Relaxed structures: MoGe2

In MoGe2, one Ge atom in 18 was replaced by Ni, Zn or Pb. All runs used one cell of 27 atoms, in which the atoms and the lattice relaxed.

Ni substituting for Ge in MoGe2 (I4/mmm), 1 in 18, relaxed in r2SCAN:
{"group": "I4mm", "cell": {"a": 9.896, "c": 8.234}, "sites": [["Ge", "2a", 0, 0, 0.3047], ["Ge", "8c", 0.1566, 0.1566, 0.8361], ["Ge", "8c", 0.1667, 0.1667, 0.5032], ["Ge", "8d", 0, 0.331, 0.0061], ["Ge", "8d", 0, 0.3338, 0.3297], ["Mo", "2a", 0, 0, 0.6571], ["Mo", "8c", 0.1696, 0.1696, 0.1686], ["Mo", "8d", 0, 0.3336, 0.6669], ["Ni", "2a", 0, 0, 0.9958]]}

Ni substituting for Ge in MoGe2 (I4/mmm), 1 in 18, relaxed in PBEsol:
{"group": "I4mm", "cell": {"a": 9.834, "c": 8.221}, "sites": [["Ge", "2a", 0, 0, 0.3049], ["Ge", "8c", 0.1567, 0.1567, 0.8364], ["Ge", "8c", "1/6", "1/6", 0.5028], ["Ge", "8d", 0, 0.3312, 0.0059], ["Ge", "8d", 0, 0.3339, 0.33], ["Mo", "2a", 0, 0, 0.6573], ["Mo", "8c", 0.1697, 0.1697, 0.1686], ["Mo", "8d", 0, 0.3336, 0.6668], ["Ni", "2a", 0, 0, 0.996]]}

Ni substituting for Ge in MoGe2 (I4/mmm), 1 in 18, relaxed in r2SCAN+rVV10:
{"group": "I4mm", "cell": {"a": 9.866, "c": 8.214}, "sites": [["Ge", "2a", 0, 0, 0.3053], ["Ge", "8c", 0.1566, 0.1566, 0.8362], ["Ge", "8c", 0.1667, 0.1667, 0.503], ["Ge", "8d", 0, 0.331, 0.0059], ["Ge", "8d", 0, 0.3339, 0.3299], ["Mo", "2a", 0, 0, 0.6569], ["Mo", "8c", 0.1696, 0.1696, 0.1686], ["Mo", "8d", 0, 0.3337, 0.6668], ["Ni", "2a", 0, 0, 0.9958]]}

Zn substituting for Ge in MoGe2 (I4/mmm), 1 in 18, relaxed in r2SCAN:
{"group": "I4mm", "cell": {"a": 9.926, "c": 8.236}, "sites": [["Ge", "2a", 0, 0, 0.3146], ["Ge", "8c", 0.1636, 0.1636, 0.8303], ["Ge", "8c", 0.1662, 0.1662, 0.5033], ["Ge", "8d", 0, 0.3304, 0.0059], ["Ge", "8d", 0, 0.3343, 0.33], ["Mo", "2a", 0, 0, 0.6601], ["Mo", "8c", 0.1704, 0.1704, 0.1706], ["Mo", "8d", 0, 0.3342, 0.6666], ["Zn", "2a", 0, 0, 0.9985]]}

Zn substituting for Ge in MoGe2 (I4/mmm), 1 in 18, relaxed in PBEsol:
{"group": "I4mm", "cell": {"a": 9.865, "c": 8.219}, "sites": [["Ge", "2a", 0, 0, 0.3154], ["Ge", "8c", 0.1635, 0.1635, 0.8308], ["Ge", "8c", 0.1662, 0.1662, 0.503], ["Ge", "8d", 0, 0.3308, 0.0056], ["Ge", "8d", 0, 0.3342, 0.3301], ["Mo", "2a", 0, 0, 0.6604], ["Mo", "8c", 0.1703, 0.1703, 0.1703], ["Mo", "8d", 0, 0.3341, 0.6665], ["Zn", "2a", 0, 0, 0.9991]]}

Zn substituting for Ge in MoGe2 (I4/mmm), 1 in 18, relaxed in r2SCAN+rVV10:
{"group": "I4mm", "cell": {"a": 9.898, "c": 8.214}, "sites": [["Ge", "2a", 0, 0, 0.315], ["Ge", "8c", 0.1635, 0.1635, 0.8306], ["Ge", "8c", 0.1662, 0.1662, 0.5032], ["Ge", "8d", 0, 0.3305, 0.0057], ["Ge", "8d", 0, 0.3343, 0.3301], ["Mo", "2a", 0, 0, 0.6601], ["Mo", "8c", 0.1704, 0.1704, 0.1704], ["Mo", "8d", 0, 0.3342, 0.6666], ["Zn", "2a", 0, 0, 0.9987]]}

Pb substituting for Ge in MoGe2 (I4/mmm), 1 in 18, relaxed in r2SCAN:
{"group": "I4mm", "cell": {"a": 10.031, "c": 8.287}, "sites": [["Ge", "2a", 0, 0, 0.3319], ["Ge", "8c", 0.1665, 0.1665, 0.5047], ["Ge", "8c", 0.1713, 0.1713, 0.8233], ["Ge", "8d", 0, 0.3333, 0.0071], ["Ge", "8d", 0, 0.3345, 0.3294], ["Mo", "2a", 0, 0, 0.6551], ["Mo", "8c", 0.1701, 0.1701, 0.1724], ["Mo", "8d", 0, 0.334, 0.6673], ["Pb", "2a", 0, 0, 0.9959]]}

Pb substituting for Ge in MoGe2 (I4/mmm), 1 in 18, relaxed in PBEsol:
{"group": "I4mm", "cell": {"a": 9.962, "c": 8.28}, "sites": [["Ge", "2a", 0, 0, 0.3324], ["Ge", "8c", 0.1666, 0.1666, 0.5042], ["Ge", "8c", 0.1711, 0.1711, 0.8239], ["Ge", "8d", 0, 0.3333, 0.0065], ["Ge", "8d", 0, 0.3345, 0.3298], ["Mo", "2a", 0, 0, 0.6558], ["Mo", "8c", 0.1701, 0.1701, 0.1722], ["Mo", "8d", 0, 0.3339, 0.6672], ["Pb", "2a", 0, 0, 0.9963]]}

Pb substituting for Ge in MoGe2 (I4/mmm), 1 in 18, relaxed in r2SCAN+rVV10:
{"group": "I4mm", "cell": {"a": 10.0, "c": 8.266}, "sites": [["Ge", "2a", 0, 0, 0.3321], ["Ge", "8c", 0.1665, 0.1665, 0.5045], ["Ge", "8c", 0.1713, 0.1713, 0.8236], ["Ge", "8d", 0, 0.3332, 0.0069], ["Ge", "8d", 0, 0.3345, 0.3296], ["Mo", "2a", 0, 0, 0.6554], ["Mo", "8c", 0.17, 0.17, 0.1723], ["Mo", "8d", 0, 0.3339, 0.6673], ["Pb", "2a", 0, 0, 0.9959]]}
